CsV4O8 (Cm)

The starting structure is that of RbRu4O8 (I4/m), with Ru replaced by V, and Rb replaced by Cs.

VASP relaxed the atoms and the lattice in PBE+U, with PBE PAW potentials (O, V_pv, Cs_sv), a 520 eV cutoff, Gaussian smearing of 0.05 eV, U = 3.25 eV on V d and 7×7×7 k-points along the computed cell's own vectors. r2SCAN was run once at that geometry, with no U, from the same starting spins. The spins are collinear and spin–orbit coupling is left out, so no moment has an orbital part. An atom's moment is the part within a sphere round it, so the atoms' moments needn't add up to the cell's. In a test, such moments on V to Ni lay typically 0.2 to 0.4 μB from measured ordered moments. In a test, a search of spin orders like the one below ended with antiparallel spins for three in four known antiferromagnets, and with parallel ones for seven in eight ferromagnets.

Computing times, on virtual CPUs of a shared server
Method | k-points | Work | Runs | Total CPU time
PBE+U (VASP) | 7×7×7 | 1 cell of 13 atoms, relaxed | 17 | 27 h
r2SCAN (VASP) | 7×7×7 | 1 cell of 13 atoms, fixed geometry | 1 | 2.6 h
A total includes any relaxation, mostly from another method's geometry, and further runs for band edges, spin states, other properties or references, whose cells and meshes can differ.

The PBE+U formation energy is against the pure elements, each relaxed by the same method but with no U on V. It includes the fitted corrections of Wang et al. (2021) that the Materials Project uses: −0.687 eV for each O and −1.700 eV for each V. In a test on known compounds, such values lay typically 0.05 eV per atom from measured enthalpies, and over 0.18 in one case of ten. It doesn't show whether the crystal is stable against other compounds.

Property | Method and value
Net spin moment of the 13-atom cell | PBE+U gives 5.00 μB, r2SCAN gives 5.00 μB
Formation energy | PBE+U gives −2.461 eV/atom
Volume | PBE+U gives 12.30 Å³ per atom

In PBE+U the state given has parallel spins, and a gap at the computed k-points. Its spins started with sizes of 3 μB on V. The crystal was first relaxed from a start with parallel spins, and two other patterns of signs were then tried at that geometry. The first state was taken further. The nearest other had antiparallel spins that cancel, and lay 9 meV per atom of V above it. So small a difference leaves the true order open. While the symmetry was kept, the lowest of these states had partly filled d levels and no gap. So it was relaxed again with no symmetry, which lets the d orbitals fill otherwise. That lowered it by 28 meV per atom, and gave the structure and values here. The orders weren't compared again. Any distortions of under 0.02 Å were then averaged out. The crystal started in the space group I4/m and ended in Cm. That change may belong to this one state at 0 K, and need not be seen in a sample.

The crystal is monoclinic, Cm (No. 8), with a = 14.235 Å, b = 3.131 Å, c = 10.071 Å, β = 134.6°. These and the sites are of the conventional cell, and the computed one has 13 atoms.

Element | Site | Position | Spin moment in PBE+U (μB) | Spin moment in r2SCAN (μB)
O | 2a | 0.2966, 0, 0.6314 | −0.04 | −0.04
O | 2a | 0.7106, 0, 0.3658 | −0.04 | −0.04
O | 2a | 0.6698, 0, 0.9626 | −0.06 | −0.07
O | 2a | 0.3524, 0, 0.0595 | −0.03 | −0.03
O | 2a | 0.0402, 0, 0.3681 | −0.04 | −0.06
O | 2a | 0.9646, 0, 0.6309 | −0.04 | −0.05
O | 2a | 0.6707, 0, 0.6945 | −0.08 | −0.10
O | 2a | 0.3396, 0, 0.3029 | −0.05 | −0.06
V | 2a | 0.3457, 0, 0.4982 | 1.09 | 1.12
V | 2a | 0.6630, 0, 0.5028 | 1.13 | 1.20
V | 2a | 0.8475, 0, 0.1815 | 1.08 | 1.13
V | 2a | 0.1626, 0, 0.8167 | 1.86 | 1.70
Cs | 2a | 0.0051, 0, 0.0007 | 0.00 | 0.00